Relaxed structures from a DFT study of N on O's site in MgAl2O4 (Fd-3m)

They can include metastable forms and reference structures, such as a clean host or a free molecule. Learned potentials proposed many of the starting structures, and made any amorphous part.

A periodic cell (Al24Mg12NO47, charge +2, net moment 1 μB), relaxed in HSE06:
84
Lattice="-8.0847 -4.0424 4.0424 -4.0424 4.0424 8.0847 -4.0424 8.0847 -4.0424" pbc="T T T"
Al -2.02 4.034 -2.015
Al -4.072 6.034 -2.007
Al -6.074 8.073 -2.006
O -5.974 6.131 -1.899
O -10.038 3.902 -0.211
Al -8.157 4.078 -0.088
O -4.166 6.144 -0.085
O -5.956 7.958 -0.086
Al -2.013 2.038 0.013
Al -6.065 6.069 -0.018
O -3.917 1.929 0.14
O -7.952 5.979 0.127
O -6.271 4.136 0.222
Mg -11.275 4.862 0.882
Mg -7.074 1.035 1.011
Mg -7.073 9.126 0.974
O -3.926 0.12 1.928
O -10.259 1.891 1.895
O -2.104 1.905 1.934
O -8.569 4.389 1.923
O -6.153 5.926 1.946
Al -3.996 2.008 2.036
Al -5.848 4.066 2.022
N -9.628 5.361 1.975
Al -7.928 6.23 2.043
O -8.182 -0.095 2.133
O -5.963 2.193 2.121
O -4.064 3.935 2.135
O -8.241 8.012 2.113
O -12.272 3.881 2.164
Mg -5.057 -1.003 3.032
Mg -9.229 2.936 3.118
Mg -5.019 7.093 3.066
O -10.026 7.889 3.827
O -8.181 -1.894 3.938
O -9.973 -0.094 3.936
O -4.17 2.161 3.928
O -5.965 3.979 3.876
O -8.189 6.208 3.936
Al -8.068 0.003 4.041
Al -6.073 2.076 4.006
O -7.964 1.93 4.148
Al -12.134 4.037 4.065
Al -4.007 4.06 4.057
O -11.956 5.944 4.129
Al -8.089 8.1 4.076
O -6.198 8.191 4.145
O -8.013 9.986 4.146
O -6.148 0.131 4.187
O -10.213 4.153 4.227
Al -10.068 6.035 4.204
Mg -11.114 9.081 5.011
Mg -11.066 1.026 5.06
Mg -7.058 5.069 5.07
O -6.179 2.023 5.935
O -3.933 4.165 5.938
O -7.918 0.123 5.955
O -12.016 4.171 5.976
O -10.22 5.977 6.024
O -8.012 8.178 5.961
Al -6.054 0.235 6.051
Al -8.1 2.076 6.064
Al -10.111 4.046 6.126
Al -12.141 6.062 6.076
O -14.026 6.153 6.144
O -12.226 7.973 6.145
O -9.979 2.149 6.186
O -8.199 3.968 6.188
O -5.94 6.186 6.183
Mg -9.057 -1.003 7.072
Mg -5.048 3.082 7.077
Mg -9.108 7.095 7.152
O -8.174 2.149 7.965
O -9.985 3.941 8.002
O -12.263 6.216 8.005
Al -10.084 2.03 8.102
Al -8.072 4.059 8.098
Al -14.164 6.049 8.062
O -10.195 0.111 8.187
O -11.995 1.913 8.195
O -6.157 4.17 8.216
O -10.204 1.909 9.995
Al -10.113 -0.009 10.06
Al -12.112 2.041 10.101

A periodic cell (Al24Mg12NO47, charge +1, net moment 2 μB), relaxed in HSE06:
84
Lattice="-8.0847 -4.0424 4.0424 -4.0424 4.0424 8.0847 -4.0424 8.0847 -4.0424" pbc="T T T"
Al -4.052 6.049 -2.017
O -5.969 6.158 -1.904
O -9.993 3.902 -0.14
O -4.144 6.174 -0.11
O -5.949 7.971 -0.103
Al -2.037 2.032 -0.005
Al -8.094 4.047 0.009
Al -6.047 6.066 -0.002
O -3.933 1.909 0.119
O -6.184 4.165 0.126
O -7.988 5.963 0.152
Mg -11.295 4.893 0.836
Mg -7.066 1.011 1.01
Mg -7.075 9.096 0.997
O -3.936 0.106 1.916
O -10.227 1.907 1.899
O -2.127 1.907 1.914
O -7.982 4.182 1.931
O -6.136 5.965 1.919
Al -10.103 0.002 2.022
Al -2.039 -0.007 2.028
Al -4.034 2.017 2.026
Al -6.041 4.041 2.021
N -10.077 5.979 2.005
O -8.193 -0.101 2.128
O -5.954 2.137 2.131
O -12.266 3.9 2.134
O -4.146 3.925 2.133
Al -7.97 6.077 2.055
O -8.224 7.958 2.123
Mg -5.057 -1.016 3.039
Mg -9.101 3.023 3.024
Mg -5.017 7.091 3.039
O -8.225 -1.898 3.899
O -9.997 -0.101 3.932
O -4.162 2.135 3.936
O -5.95 3.943 3.922
O -8.194 6.181 3.935
O -10.006 7.944 3.891
Al -8.086 -0.003 4.039
Al -6.069 2.046 4.022
Al -12.118 4.045 4.032
Al -4.033 4.046 4.041
Al -8.073 8.091 4.049
O -10.194 4.183 4.145
O -11.969 5.961 4.139
O -6.181 8.192 4.14
O -7.987 9.991 4.14
O -6.163 0.107 4.184
O -7.972 1.908 4.153
Al -10.069 6.071 4.168
Mg -11.126 9.091 5.047
Mg -11.116 1.01 5.059
Mg -7.064 5.047 5.06
O -6.179 1.963 5.945
O -11.998 4.164 5.942
O -7.987 8.191 5.943
O -7.937 0.106 5.959
O -3.926 4.157 5.955
O -10.207 5.961 5.996
Al -6.05 0.148 6.067
Al -8.101 2.045 6.056
Al -10.103 4.036 6.089
Al -12.13 6.065 6.081
O -9.993 2.134 6.17
O -8.201 3.943 6.174
O -14.029 6.161 6.158
O -5.961 6.185 6.164
O -12.228 7.97 6.177
Mg -9.082 -1.016 7.067
Mg -5.056 3.053 7.069
Mg -9.085 7.092 7.111
O -8.187 2.132 7.963
O -9.992 3.925 7.981
O -12.236 6.175 7.982
Al -10.097 2.016 8.091
Al -8.083 4.044 8.091
Al -14.143 6.05 8.075
O -10.206 0.105 8.187
O -12.005 1.911 8.191
O -6.17 4.158 8.199
O -10.211 1.907 9.997
Al -10.097 -0.005 10.086
Al -12.13 2.031 10.087

A periodic cell (Al24Mg12NO47, net moment 1 μB), relaxed in HSE06:
84
Lattice="-8.0847 -4.0424 4.0424 -4.0424 4.0424 8.0847 -4.0424 8.0847 -4.0424" pbc="T T T"
Al -4.055 6.056 -2.019
Al -6.069 8.079 -2.02
O -5.963 6.161 -1.918
O -10.003 3.947 -0.092
O -4.162 6.167 -0.108
O -5.96 7.967 -0.11
Al -2.025 2.027 -0.004
Al -8.086 4.051 0.011
Al -6.067 6.06 -0.003
O -3.927 1.91 0.111
O -6.172 4.155 0.111
O -7.969 5.956 0.115
Mg -7.072 1.016 1.013
Mg -11.202 5.037 0.992
Mg -7.058 9.114 1.003
O -3.927 0.113 1.91
O -10.229 1.915 1.912
O -2.121 1.911 1.91
O -7.966 4.158 1.916
O -6.157 5.955 1.912
Al -4.034 2.025 2.02
Al -6.056 4.048 2.017
Al -8.046 6.085 2.043
O -8.203 -0.104 2.123
O -5.945 2.144 2.12
O -12.253 3.917 2.145
O -4.144 3.936 2.13
N -9.983 6.177 2.134
O -8.166 8.007 2.136
Mg -5.046 -1.013 3.032
Mg -9.105 3.044 3.021
Mg -5.056 7.072 3.05
O -8.208 -1.894 3.915
O -10.004 -0.103 3.922
O -4.149 2.138 3.926
O -5.943 3.939 3.927
O -10.013 7.914 3.871
Al -8.093 0.02 4.027
Al -6.067 2.04 4.021
Al -4.032 4.043 4.041
O -8.167 6.18 3.963
Al -8.08 8.079 4.034
O -6.175 0.142 4.11
O -7.979 1.932 4.14
Al -12.139 4.03 4.06
Al -10.096 5.999 4.085
O -10.224 4.118 4.187
O -12.03 5.932 4.18
O -6.176 8.204 4.158
O -7.987 9.993 4.158
Mg -11.111 9.069 5.036
Mg -11.113 1.016 5.054
Mg -7.063 5.041 5.065
O -7.983 0.132 5.927
O -6.173 1.929 5.935
O -7.988 8.195 5.946
Al -6.051 0.04 5.993
O -12.023 4.147 5.976
O -3.928 4.155 5.955
O -10.219 5.94 5.976
Al -8.088 2.025 6.056
Al -10.114 4.027 6.087
Al -12.134 6.061 6.078
Al -14.145 8.088 6.071
Al -6.071 8.087 6.06
O -9.996 2.127 6.188
O -8.196 3.928 6.182
O -14.041 6.184 6.189
O -5.953 6.178 6.172
O -12.235 7.975 6.181
Mg -9.066 -1.012 7.07
Mg -5.051 3.03 7.068
Mg -9.093 7.073 7.08
O -8.185 2.127 7.974
O -9.99 3.926 7.987
O -12.243 6.182 7.986
Al -10.096 2.013 8.092
Al -8.079 4.039 8.089
Al -14.155 6.07 8.092
O -10.204 0.104 8.2
O -12.008 1.908 8.197
O -6.167 4.154 8.194
O -10.213 1.909 9.999
Al -12.128 2.026 10.099

A periodic cell (Al24Mg12NO47, charge -1), relaxed in HSE06:
84
Lattice="-8.0847 -4.0424 4.0424 -4.0424 4.0424 8.0847 -4.0424 8.0847 -4.0424" pbc="T T T"
Al -4.041 6.066 -2.021
Al -6.062 8.076 -2.02
O -5.95 6.172 -1.913
O -9.993 3.92 -0.127
O -4.153 6.172 -0.106
O -5.954 7.972 -0.112
Al -2.019 2.018 -0.007
Al -8.078 4.045 -0.001
Al -6.062 6.058 0
O -3.931 1.908 0.106
O -6.151 4.142 0.096
O -7.94 5.941 0.074
Mg -7.075 1.018 1.017
Mg -11.121 5.046 1.003
Mg -7.062 9.1 1.006
O -3.936 0.103 1.916
O -10.21 1.921 1.915
O -2.129 1.907 1.907
O -7.936 4.121 1.896
O -6.177 5.946 1.904
Al -10.106 0.007 2.019
Al -4.038 2.019 2.02
Al -6.057 4.045 2.009
Al -8.145 6.061 2.017
Al -10.109 8.025 2.018
O -8.198 -0.11 2.124
O -5.938 2.135 2.122
O -12.251 3.919 2.131
O -4.14 3.935 2.128
N -10.011 6.16 2.116
O -8.156 8.015 2.146
Mg -9.108 3.075 3.016
Mg -5.077 7.066 3.034
Mg -5.065 -1.021 3.062
O -8.211 -1.914 3.914
O -10 -0.11 3.927
O -4.144 2.133 3.927
O -5.943 3.932 3.93
Al -8.084 0.008 4.04
Al -6.068 2.023 4.039
Al -12.127 4.044 4.047
Al -4.036 4.038 4.039
Al -10.111 6.06 3.981
O -8.153 6.19 3.97
O -9.978 8.015 3.968
Al -8.086 8.084 4.038
O -6.19 0.147 4.114
O -7.988 1.937 4.137
O -10.23 4.12 4.188
O -12.05 5.94 4.184
O -6.16 8.207 4.163
O -7.963 10.007 4.162
Mg -11.108 1.018 5.05
Mg -7.07 5.043 5.055
Mg -11.12 9.1 5.062
O -8.01 0.146 5.936
O -6.181 1.908 5.943
O -10.22 5.946 5.946
O -12.029 4.143 5.973
O -3.934 4.145 5.95
O -7.962 8.206 5.963
Al -8.087 2.023 6.056
Al -10.115 4.045 6.066
Al -12.124 6.059 6.063
Al -14.144 8.076 6.063
O -10.003 2.134 6.187
O -8.194 3.931 6.181
O -14.037 6.172 6.174
O -5.956 6.173 6.168
O -12.237 7.972 6.17
Mg -9.09 7.066 7.047
Mg -9.063 -1.021 7.061
Mg -5.053 3.008 7.071
O -8.198 2.134 7.98
O -9.997 3.935 7.983
O -12.23 6.173 7.971
Al -10.105 2.019 8.086
Al -8.086 4.038 8.088
Al -14.145 6.066 8.084
O -10.208 0.103 8.189
O -12.019 1.908 8.194
O -6.174 4.144 8.19
O -10.217 1.908 9.995
Al -12.13 2.019 10.105

A periodic cell (Al24Mg12NO47, charge +5), relaxed in HSE06:
84
Lattice="-8.0847 -4.0424 4.0424 -4.0424 4.0424 8.0847 -4.0424 8.0847 -4.0424" pbc="T T T"
Al -4.042 6.04 -1.954
O -5.941 6.164 -1.872
Al -6.047 8.072 -1.943
O -9.939 3.916 -0.075
O -4.117 6.163 -0.081
O -5.918 7.979 -0.065
Al -6.004 6.064 0.021
Al -2.162 2.052 0.076
Al -8.058 4.038 0.054
O -3.967 1.897 0.175
O -6.151 4.163 0.175
O -7.929 5.956 0.208
Mg -11.683 4.326 0.459
Mg -7.012 1.021 1
Mg -7.036 9.083 1.042
O -3.912 0.088 1.945
O -10.218 1.869 1.923
O -6.051 5.967 1.95
O -2.156 1.909 1.954
Al -6.004 4.065 2.027
O -7.928 4.194 1.973
Al -7.828 6.047 2.048
O -8.173 -0.108 2.128
Al -4.048 1.992 2.101
O -8.246 7.92 2.119
O -5.966 2.112 2.23
O -12.22 3.915 2.203
O -4.135 3.886 2.19
Al -9.985 8.288 2.155
Mg -4.933 -1.154 2.999
Mg -9.157 3.108 2.984
Mg -4.98 7.112 3.057
Al -8.27 0.214 3.875
O -8.285 6.172 3.856
O -10.023 7.919 3.893
O -10.017 -0.108 3.969
O -4.222 2.117 4.042
Al -6.079 2.28 4.034
O -5.927 4.049 3.997
O -8.002 -1.824 4.141
Al -12.087 4.04 4.084
Al -3.994 4.056 4.061
Al -8.067 8.099 4.074
O -7.994 10.072 4.145
O -7.955 1.93 4.185
O -10.168 4.194 4.212
O -11.934 5.958 4.212
O -6.204 8.159 4.15
O -6.307 -0.414 4.344
Al -10.093 6.048 4.312
N -7.091 -1.376 5.055
Mg -11.143 1.023 5.128
Mg -7.063 5.195 5.08
Mg -11.098 9.084 5.104
O -7.804 -0.41 5.832
O -6.257 1.894 5.883
O -7.992 8.158 5.936
O -11.968 4.163 5.992
Al -6.103 8.079 6.039
Al -8.107 2.278 6.062
Al -10.116 4.066 6.136
O -3.896 4.213 6.116
O -10.192 5.968 6.09
Al -12.121 6.065 6.138
Al -14.082 8.071 6.098
O -9.912 2.113 6.175
O -8.146 4.047 6.215
O -14.015 6.162 6.2
O -12.204 7.981 6.222
O -5.854 6.187 6.289
Mg -5.162 3.011 6.979
Mg -9.144 -1.152 7.21
Mg -9.086 7.113 7.161
O -8.1 2.118 7.92
O -9.952 3.886 8.006
O -12.22 6.161 8.026
Al -10.041 1.993 8.094
Al -8.08 4.058 8.149
Al -14.092 6.04 8.099
O -10.2 0.088 8.234
O -11.966 1.895 8.178
O -6.03 4.212 8.243
O -10.188 1.908 9.986
Al -12.066 2.053 9.982

A periodic cell (Al24Mg12NO47, charge +5), relaxed in DD-RSH-CAM:
84
Lattice="-8.0847 -4.0424 4.0424 -4.0424 4.0424 8.0847 -4.0424 8.0847 -4.0424" pbc="T T T"
Al -4.046 6.041 -1.953
O -5.945 6.162 -1.869
Al -6.048 8.068 -1.945
O -9.937 3.905 -0.091
O -4.124 6.162 -0.082
O -5.921 7.978 -0.069
Al -6.004 6.063 0.016
Al -2.17 2.051 0.075
Al -8.056 4.037 0.051
O -3.967 1.893 0.178
O -6.152 4.164 0.174
O -7.924 5.951 0.209
Mg -11.65 4.359 0.488
Mg -7.019 1.026 1.002
Mg -7.038 9.086 1.042
O -3.91 0.091 1.94
O -10.22 1.867 1.923
O -6.056 5.964 1.944
O -2.166 1.905 1.953
Al -6.005 4.066 2.019
O -7.928 4.194 1.968
Al -7.824 6.044 2.048
O -8.175 -0.112 2.132
Al -4.052 1.997 2.099
O -8.247 7.915 2.123
O -5.965 2.122 2.235
O -12.23 3.906 2.2
O -4.141 3.889 2.188
Al -9.977 8.293 2.163
Mg -4.932 -1.159 2.999
Mg -9.152 3.106 2.99
Mg -4.983 7.111 3.052
Al -8.271 0.206 3.873
O -8.285 6.172 3.857
O -10.02 7.914 3.892
O -10.011 -0.112 3.966
O -4.222 2.129 4.034
Al -6.074 2.289 4.039
O -5.922 4.047 3.99
Al -3.989 4.063 4.049
O -7.993 -1.807 4.148
Al -12.093 4.034 4.082
Al -8.066 8.094 4.076
O -7.944 1.914 4.2
O -10.176 4.194 4.214
O -11.935 5.948 4.215
O -6.207 8.163 4.156
O -7.986 10.066 4.157
Al -10.094 6.044 4.317
O -6.309 -0.436 4.361
N -7.089 -1.365 5.056
Mg -11.14 1.025 5.123
Mg -7.059 5.189 5.081
Mg -11.102 9.082 5.104
O -7.787 -0.432 5.83
O -6.252 1.894 5.891
O -7.986 8.163 5.934
O -11.966 4.163 5.986
Al -6.103 8.079 6.039
Al -8.104 2.29 6.069
Al -10.121 4.065 6.137
O -3.895 4.223 6.109
O -10.196 5.963 6.085
Al -12.124 6.061 6.136
Al -14.089 8.071 6.091
O -9.908 2.121 6.177
O -8.152 4.048 6.217
O -14.009 6.165 6.199
O -12.214 7.975 6.223
O -5.851 6.191 6.29
Mg -5.146 3.022 6.998
Mg -9.144 -1.161 7.208
Mg -9.089 7.11 7.158
O -8.109 2.126 7.921
O -9.955 3.889 8.002
O -12.225 6.165 8.016
Al -10.044 1.996 8.091
Al -14.096 6.04 8.097
O -10.201 0.089 8.23
O -11.965 1.895 8.175
Al -8.094 4.061 8.15
O -6.038 4.222 8.249
O -10.187 1.909 9.977
Al -12.065 2.051 9.972

A periodic cell (Al24Mg12NO47, charge +3), relaxed in DD-RSH-CAM:
84
Lattice="-8.0847 -4.0424 4.0424 -4.0424 4.0424 8.0847 -4.0424 8.0847 -4.0424" pbc="T T T"
Al -4.086 6.028 -2.026
O -5.996 6.126 -1.879
O -10.004 3.889 -0.198
Al -8.148 4.066 -0.1
O -4.158 6.178 -0.114
O -5.981 7.953 -0.086
Al -2.014 2.042 0.02
Al -6.079 6.062 -0.013
O -3.924 1.927 0.149
O -6.276 4.136 0.233
O -7.995 5.949 0.182
Mg -11.253 4.84 0.888
Mg -7.104 9.114 0.988
Mg -7.072 1.045 1.057
O -3.931 0.123 1.937
O -10.265 1.867 1.862
O -2.116 1.9 1.931
O -6.141 5.919 1.941
Al -2.061 -0.015 2.021
Al -3.988 2.017 2.045
Al -5.82 4.064 2.034
O -8.55 4.421 2.05
O -5.959 2.209 2.147
O -12.34 3.875 2.122
O -4.051 3.943 2.142
Al -7.912 6.171 2.073
O -8.289 7.944 2.098
O -8.188 -0.092 2.155
N -9.836 4.984 2.393
Mg -9.113 2.798 3.013
Mg -4.979 7.098 3.033
Mg -5.061 -0.998 3.058
O -10.16 4.332 3.655
O -10.028 7.946 3.835
O -9.97 -0.093 3.937
O -4.165 2.171 3.932
O -5.943 3.987 3.886
O -8.191 6.248 3.937
O -8.177 -1.899 3.952
Al -6.057 2.089 4.022
Al -12.214 4.059 3.981
Al -8.066 -0.006 4.06
Al -3.999 4.068 4.069
O -11.955 5.953 4.127
Al -8.069 8.113 4.064
O -6.183 8.185 4.118
O -8 9.982 4.127
O -6.16 0.141 4.202
O -7.945 1.925 4.177
Al -10.062 6.158 4.181
Mg -11.14 9.112 5.016
Mg -11.067 1.044 5.052
Mg -7.06 5.085 5.065
O -6.184 2.049 5.941
O -11.904 4.143 5.863
O -3.913 4.174 5.946
O -8.01 8.184 5.946
O -7.927 0.145 5.965
O -10.191 5.925 5.97
Al -12.14 6.065 6.042
Al -6.074 0.277 6.055
Al -8.106 2.091 6.067
O -14.008 6.134 6.138
O -12.216 7.959 6.144
Al -6.064 8.062 6.062
O -9.982 2.211 6.164
O -8.239 3.989 6.181
O -5.933 6.19 6.194
Al -10.094 4.071 6.29
Mg -9.073 -0.995 7.064
Mg -5.047 3.098 7.08
Mg -9.102 7.093 7.141
O -8.196 2.173 7.958
Al -14.153 6.032 8.045
O -12.243 6.191 7.978
Al -10.082 2.022 8.134
O -9.985 3.948 8.066
Al -8.06 4.069 8.124
O -10.191 0.126 8.199
O -11.975 1.926 8.205
O -6.183 4.173 8.211
O -10.196 1.902 10.01
Al -10.107 -0.011 10.071
Al -12.106 2.044 10.116

A periodic cell (Al24Mg12NO47, charge +2, net moment 1 μB), relaxed in DD-RSH-CAM:
84
Lattice="-8.0847 -4.0424 4.0424 -4.0424 4.0424 8.0847 -4.0424 8.0847 -4.0424" pbc="T T T"
Al -2.021 4.036 -2.017
Al -4.069 6.034 -2.007
Al -6.068 8.075 -2.005
O -5.965 6.136 -1.895
O -10.035 3.892 -0.22
Al -8.155 4.074 -0.092
O -4.168 6.149 -0.087
O -5.95 7.952 -0.089
Al -2.011 2.037 0.012
Al -6.065 6.065 -0.019
O -3.91 1.924 0.145
O -7.939 5.974 0.119
O -6.267 4.134 0.23
Mg -11.279 4.847 0.869
Mg -7.073 1.037 1.014
Mg -7.072 9.123 0.976
O -3.917 0.122 1.925
O -10.26 1.888 1.899
O -2.105 1.902 1.93
O -8.578 4.389 1.905
N -9.615 5.35 1.938
O -6.164 5.918 1.948
Al -3.988 2.007 2.037
Al -5.833 4.063 2.023
Al -7.934 6.225 2.037
O -8.187 -0.099 2.136
O -5.951 2.193 2.126
O -4.061 3.935 2.139
O -8.25 8.002 2.112
O -12.274 3.878 2.166
Mg -5.055 -1 3.035
Mg -9.237 2.95 3.12
Mg -5.021 7.089 3.068
O -10.029 7.89 3.825
O -8.186 -1.894 3.932
O -9.97 -0.098 3.931
O -4.167 2.163 3.925
O -5.954 3.975 3.874
O -8.205 6.21 3.929
Al -8.07 0.007 4.039
Al -6.072 2.081 4.004
Al -12.135 4.039 4.069
Al -4 4.059 4.061
O -11.955 5.943 4.143
Al -8.091 8.098 4.076
O -6.203 8.193 4.146
O -8.011 9.983 4.148
O -6.156 0.142 4.189
O -7.965 1.934 4.15
O -10.218 4.166 4.235
Al -10.076 6.044 4.229
Mg -11.12 9.086 5.02
Mg -11.064 1.026 5.059
Mg -7.06 5.072 5.064
O -7.918 0.135 5.949
O -6.184 2.025 5.931
O -3.929 4.168 5.938
O -12.015 4.171 5.978
O -10.225 5.973 6.03
O -8.012 8.183 5.957
Al -6.059 0.249 6.052
Al -8.103 2.083 6.064
Al -10.112 4.042 6.128
Al -12.146 6.056 6.083
O -14.023 6.152 6.147
O -9.977 2.152 6.189
O -8.202 3.968 6.191
O -5.938 6.192 6.184
O -12.23 7.966 6.15
Mg -9.054 -1.003 7.072
Mg -5.052 3.08 7.074
Mg -9.103 7.091 7.153
O -8.178 2.153 7.964
O -9.983 3.939 7.999
O -12.27 6.214 8.001
Al -10.084 2.032 8.104
Al -8.072 4.059 8.098
Al -14.166 6.047 8.063
O -10.195 0.115 8.194
O -11.99 1.91 8.198
O -6.158 4.172 8.22
O -10.206 1.909 9.993
Al -10.113 -0.009 10.063
Al -12.112 2.042 10.099

A periodic cell (Al24Mg12NO47, charge +1, net moment 2 μB), relaxed in DD-RSH-CAM:
84
Lattice="-8.0847 -4.0424 4.0424 -4.0424 4.0424 8.0847 -4.0424 8.0847 -4.0424" pbc="T T T"
Al -4.052 6.048 -2.016
O -5.964 6.159 -1.9
O -9.992 3.892 -0.147
O -4.147 6.176 -0.114
O -5.943 7.967 -0.107
Al -2.036 2.035 -0.006
Al -8.091 4.046 0.009
Al -6.045 6.065 -0.004
O -3.924 1.907 0.127
O -6.18 4.168 0.133
O -7.974 5.958 0.151
Mg -11.325 4.859 0.807
Mg -7.066 1.012 1.011
Mg -7.073 9.092 0.998
O -3.929 0.112 1.916
O -10.231 1.905 1.897
O -2.129 1.904 1.912
O -7.965 4.185 1.925
O -6.139 5.962 1.919
Al -10.104 0.005 2.021
Al -2.038 -0.008 2.03
Al -4.031 2.021 2.031
Al -6.036 4.037 2.023
N -10.103 5.94 1.966
Al -7.96 6.074 2.044
O -8.197 -0.103 2.131
O -5.948 2.139 2.134
O -12.274 3.892 2.137
O -4.145 3.926 2.135
O -8.232 7.952 2.127
Mg -5.056 -1.015 3.046
Mg -9.101 3.035 3.022
Mg -5.014 7.087 3.042
O -8.23 -1.894 3.895
O -9.994 -0.103 3.928
O -4.162 2.136 3.936
O -5.946 3.944 3.922
O -8.211 6.185 3.919
O -10.004 7.937 3.882
Al -8.085 0.002 4.04
Al -6.067 2.053 4.017
Al -12.115 4.047 4.036
Al -4.033 4.042 4.04
Al -8.074 8.094 4.049
O -6.185 8.194 4.141
O -7.987 9.992 4.141
O -6.165 0.121 4.188
O -7.968 1.913 4.155
O -10.197 4.188 4.159
O -11.969 5.959 4.15
Al -10.079 6.069 4.186
Mg -11.126 9.09 5.049
Mg -11.112 1.014 5.059
Mg -7.071 5.052 5.056
O -6.181 1.964 5.942
O -11.995 4.166 5.946
O -7.986 8.193 5.94
O -7.933 0.119 5.956
O -3.921 4.164 5.953
O -10.206 5.962 5.998
Al -14.137 8.075 6.046
Al -6.052 0.165 6.065
Al -8.105 2.049 6.056
Al -10.104 4.036 6.091
Al -12.131 6.064 6.083
O -9.989 2.14 6.178
O -8.205 3.941 6.181
O -14.024 6.159 6.162
O -5.962 6.192 6.163
O -12.231 7.965 6.181
Mg -9.075 -1.014 7.069
Mg -5.06 3.055 7.062
Mg -9.082 7.091 7.117
O -8.188 2.137 7.961
O -9.987 3.922 7.979
O -12.241 6.175 7.979
Al -10.094 2.018 8.094
Al -8.082 4.044 8.094
Al -14.143 6.049 8.075
O -10.21 0.11 8.196
O -11.999 1.904 8.2
O -6.169 4.163 8.203
O -10.214 1.902 9.995
Al -12.131 2.035 10.089

A periodic cell (Al24Mg12NO47, net moment 1 μB), relaxed in DD-RSH-CAM:
84
Lattice="-8.0847 -4.0424 4.0424 -4.0424 4.0424 8.0847 -4.0424 8.0847 -4.0424" pbc="T T T"
Al -4.052 6.056 -2.019
O -5.957 6.166 -1.914
O -10.001 3.939 -0.101
O -4.163 6.173 -0.112
O -5.954 7.963 -0.112
Al -2.026 2.028 -0.004
Al -8.086 4.051 0.012
Al -6.063 6.059 -0.004
O -3.923 1.907 0.116
O -6.174 4.157 0.114
O -7.957 5.953 0.116
Mg -7.072 1.017 1.013
Mg -11.215 5.022 0.978
Mg -7.058 9.112 1.005
O -3.924 0.115 1.908
O -10.23 1.911 1.909
O -2.124 1.908 1.906
O -7.954 4.159 1.912
O -6.164 5.951 1.91
Al -2.028 -0.006 2.024
Al -4.033 2.025 2.021
Al -6.052 4.046 2.016
Al -8.046 6.083 2.041
O -8.205 -0.105 2.127
O -5.94 2.146 2.125
O -12.26 3.912 2.144
O -4.146 3.931 2.134
N -9.984 6.166 2.124
O -8.168 8.004 2.141
Mg -5.047 -1.012 3.037
Mg -9.103 3.048 3.022
Mg -5.054 7.072 3.048
O -8.214 -1.893 3.911
O -10.001 -0.105 3.919
O -4.151 2.142 3.924
O -5.94 3.936 3.924
O -10.008 7.914 3.871
Al -8.093 0.017 4.029
Al -6.066 2.043 4.021
Al -4.032 4.043 4.04
O -8.169 6.184 3.96
Al -8.08 8.079 4.035
O -6.178 0.151 4.118
O -7.975 1.926 4.143
Al -12.137 4.033 4.057
Al -10.099 6.001 4.084
O -10.225 4.124 4.195
O -12.027 5.93 4.188
O -6.177 8.205 4.162
O -7.984 9.991 4.16
Mg -11.112 9.071 5.038
Mg -11.114 1.017 5.055
Mg -7.064 5.042 5.064
O -7.981 0.143 5.924
O -6.177 1.919 5.933
O -7.984 8.199 5.944
Al -6.054 0.038 5.997
O -12.02 4.149 5.971
O -3.926 4.159 5.952
O -10.221 5.939 5.967
Al -8.09 2.029 6.055
Al -10.114 4.027 6.089
Al -12.135 6.059 6.08
Al -14.145 8.089 6.068
Al -6.071 8.088 6.06
O -9.994 2.133 6.191
O -8.2 3.928 6.187
O -14.038 6.188 6.193
O -5.951 6.182 6.174
O -12.239 7.97 6.185
Mg -9.065 -1.011 7.069
Mg -5.054 3.03 7.066
Mg -9.092 7.072 7.081
O -8.19 2.13 7.971
O -9.987 3.923 7.985
O -12.247 6.185 7.982
Al -10.098 2.014 8.093
Al -8.08 4.039 8.089
Al -14.155 6.068 8.093
O -10.208 0.109 8.201
O -12.006 1.905 8.203
O -6.171 4.158 8.197
O -10.217 1.908 9.996
Al -12.128 2.027 10.1

A periodic cell (Al24Mg12NO47, charge -1), relaxed in DD-RSH-CAM:
84
Lattice="-8.0847 -4.0424 4.0424 -4.0424 4.0424 8.0847 -4.0424 8.0847 -4.0424" pbc="T T T"
Al -4.041 6.066 -2.021
Al -6.062 8.076 -2.02
O -5.946 6.176 -1.909
O -9.989 3.916 -0.131
O -4.158 6.176 -0.111
O -5.95 7.968 -0.117
Al -2.019 2.018 -0.007
Al -8.078 4.045 -0.001
Al -6.062 6.058 0
O -3.927 1.904 0.111
O -6.155 4.146 0.1
O -7.936 5.937 0.079
Mg -7.075 1.018 1.017
Mg -11.121 5.046 1.003
Mg -7.062 9.1 1.006
O -3.931 0.107 1.912
O -10.214 1.916 1.911
O -2.133 1.903 1.903
O -7.931 4.126 1.892
O -6.181 5.941 1.9
Al -10.106 0.007 2.019
Al -4.038 2.019 2.02
Al -6.057 4.045 2.009
Al -8.145 6.061 2.017
Al -10.109 8.025 2.018
O -8.202 -0.114 2.129
O -5.933 2.139 2.126
O -12.255 3.915 2.135
O -4.145 3.93 2.132
N -10.006 6.165 2.12
O -8.16 8.01 2.15
Mg -9.108 3.075 3.016
Mg -5.077 7.066 3.034
Mg -5.065 -1.021 3.062
O -8.215 -1.909 3.909
O -9.996 -0.115 3.923
O -4.149 2.137 3.922
O -5.939 3.928 3.926
Al -8.084 0.008 4.04
Al -6.068 2.023 4.039
Al -12.127 4.044 4.047
Al -4.036 4.038 4.039
Al -10.111 6.06 3.981
O -8.158 6.195 3.966
O -9.974 8.011 3.964
Al -8.086 8.084 4.038
O -6.194 0.151 4.118
O -7.984 1.933 4.141
O -10.234 4.124 4.192
O -12.046 5.936 4.189
O -6.164 8.211 4.167
O -7.958 10.003 4.166
Mg -11.108 1.018 5.05
Mg -7.07 5.042 5.055
Mg -11.12 9.1 5.062
O -8.005 0.15 5.932
O -6.186 1.904 5.939
O -3.93 4.149 5.946
O -10.224 5.941 5.942
O -12.024 4.148 5.969
O -7.957 8.21 5.959
Al -8.087 2.023 6.056
Al -10.115 4.045 6.066
Al -12.124 6.059 6.063
Al -14.144 8.076 6.063
O -9.999 2.139 6.191
O -8.199 3.927 6.185
O -14.032 6.176 6.179
O -5.952 6.177 6.172
O -12.241 7.968 6.175
Mg -9.09 7.066 7.047
Mg -9.063 -1.021 7.061
Mg -5.053 3.008 7.071
O -8.202 2.138 7.975
O -9.993 3.931 7.979
O -12.235 6.177 7.967
Al -10.105 2.019 8.086
Al -8.086 4.038 8.088
Al -14.145 6.066 8.084
O -10.213 0.107 8.193
O -12.014 1.904 8.198
O -6.178 4.149 8.194
O -10.221 1.903 9.991
Al -12.13 2.019 10.105
